Relaxed structures: PtNiAg2Al6

The amount of Si in PtNiAg2Al6 was varied, by putting it in place of one Al atom (next to 3 Ag, 6 Al, 1 Ni and 1 Pt) in cells of 30, 20 and 10 atoms. In each cell the atoms and the lattice relaxed.

Si substituting for Al (next to 3 Ag, 6 Al, 1 Ni and 1 Pt) in PtNiAg2Al6 (Cm), 5.56% Si, relaxed in LDA (VASP):
30
Lattice="-4.1968 0 5.976 6.252 -6.3101 -0.0718 6.252 6.3101 -0.0718" pbc="T T T"
Al 10.354 -2.103 -0.074
Al 10.365 2.086 -0.092
Al 4.113 0.017 -0.02
Al 2.325 -2.103 0.122
Al 8.553 -0.004 0.051
Al 2.301 2.108 0.123
Ag 6.25 -4.165 1.437
Ag 6.25 -0.042 1.437
Ni 10.513 -0.004 1.448
Ag 6.264 4.207 1.406
Ni 4.307 -2.103 1.544
Ni 4.261 2.108 1.519
Al 3.937 -4.226 2.703
Al 3.937 0.019 2.703
Al 3.982 4.207 2.737
Al 8.33 -0.007 2.796
Al 2.088 -2.103 2.863
Al 2.078 2.11 2.868
Si 6.341 -2.103 2.978
Al 0.094 0.004 3.037
Al 6.346 2.099 2.965
Ag 4.194 -2.103 4.372
Ag 4.158 2.115 4.406
Pt 2.144 -4.211 4.47
Ag -2.094 -0.011 4.478
Pt 2.144 0.004 4.47
Pt 2.095 4.207 4.451
Al 1.728 -2.103 5.726
Al 8.025 0.007 5.727
Al 1.773 2.096 5.799

Si substituting for Al (next to 3 Ag, 6 Al, 1 Ni and 1 Pt) in PtNiAg2Al6 (Cm), 8.33% Si, relaxed in LDA (VASP):
20
Lattice="6.2215 -2.1071 -0.0725 2.0456 2.1104 5.9047 -4.1797 -4.2223 5.9779" pbc="T T T"
Ni 4.304 -2.113 1.572
Al 2.078 -2.14 2.871
Si 0.08 -0.002 3.016
Ag 4.158 -2.078 4.396
Pt 2.058 -0.004 4.429
Pt 2.131 -4.215 4.477
Al 7.938 0.003 5.665
Al 1.774 -2.108 5.796
Al 6.118 -2.127 5.925
Al -0.087 -4.199 5.956
Al 4.373 0.006 6.029
Al -1.896 -2.111 6.09
Ag 2.035 -4.236 7.41
Ag 2.073 0.021 7.38
Ni 0.056 -2.111 7.491
Al -0.268 -4.201 8.683
Al 6.023 -2.131 8.657
Al 4.109 -4.194 8.763
Al 2.13 -2.106 8.938
Ag -0.048 -2.139 10.389

Si substituting for Al (next to 3 Ag, 6 Al, 1 Ni and 1 Pt) in PtNiAg2Al6 (Cm), 16.7% Si, relaxed in LDA (VASP):
10
Lattice="0 -4.208 0 -6.199 2.104 0.0822 -2.028 2.104 -5.9244" pbc="T T T"
Al -4.165 0 -5.828
Al -5.935 2.104 -5.724
Ag -2.01 0 -4.431
Ni -3.956 2.104 -4.291
Al -4.297 0 -3.098
Al -6.157 2.104 -2.987
Si -1.964 -2.104 -2.894
Ag -4.098 -2.104 -1.42
Pt -6.178 0 -1.399
Al -0.289 0 -0.141
